Relaxed structures: BaPdSn3

In BaPdSn3, every Pd atom was replaced by Co, Cu or Zn. Each began in the structure of BaPdSn3, and the atoms and the lattice relaxed within its symmetry.

BaPdSn3 (I4mm), relaxed in r2SCAN (VASP):
{"group": "I4mm", "cell": {"a": 4.92, "c": 11.277}, "sites": [["Ba", "2a", 0, 0, 0.9997], ["Pd", "2a", 0, 0, 0.6498], ["Sn", "2a", 0, 0, 0.4131], ["Sn", "4b", 0, 0.5, 0.2498]]}

BaPdSn3 (I4mm), relaxed in PBEsol (VASP):
{"group": "I4mm", "cell": {"a": 4.87, "c": 11.145}, "sites": [["Ba", "2a", 0, 0, 0.9988], ["Pd", "2a", 0, 0, 0.6499], ["Sn", "2a", 0, 0, 0.4142], ["Sn", "4b", 0, 0.5, 0.2497]]}

BaCoSn3 (I4mm), relaxed in PBEsol (VASP):
{"group": "I4mm", "cell": {"a": 4.745, "c": 10.88}, "sites": [["Ba", "2a", 0, 0, 0.9925], ["Co", "2a", 0, 0, 0.6568], ["Sn", "2a", 0, 0, 0.4306], ["Sn", "4b", 0, 0.5, 0.2411]]}

BaZnSn3 (I4mm), relaxed in PBEsol (VASP):
{"group": "I4mm", "cell": {"a": 5.12, "c": 10.58}, "sites": [["Ba", "2a", 0, 0, 0.0049], ["Sn", "2a", 0, 0, 0.4001], ["Sn", "4b", 0, 0.5, 0.2529], ["Zn", "2a", 0, 0, 0.6513]]}

BaCuSn3 (I4mm), held on the lattice of BaPdSn3, relaxed in r2SCAN (VASP):
{"group": "I4mm", "cell": {"a": 4.92, "c": 11.278}, "sites": [["Ba", "2a", 0, 0, 0.0023], ["Cu", "2a", 0, 0, 0.648], ["Sn", "2a", 0, 0, 0.4105], ["Sn", "4b", 0, 0.5, 0.2507]]}

BaCuSn3 (I4mm), held on the lattice of BaPdSn3, relaxed in PBEsol (VASP):
{"group": "I4mm", "cell": {"a": 4.87, "c": 11.144}, "sites": [["Ba", "2a", 0, 0, 0.0009], ["Cu", "2a", 0, 0, 0.6485], ["Sn", "2a", 0, 0, 0.4125], ["Sn", "4b", 0, 0.5, 0.2502]]}
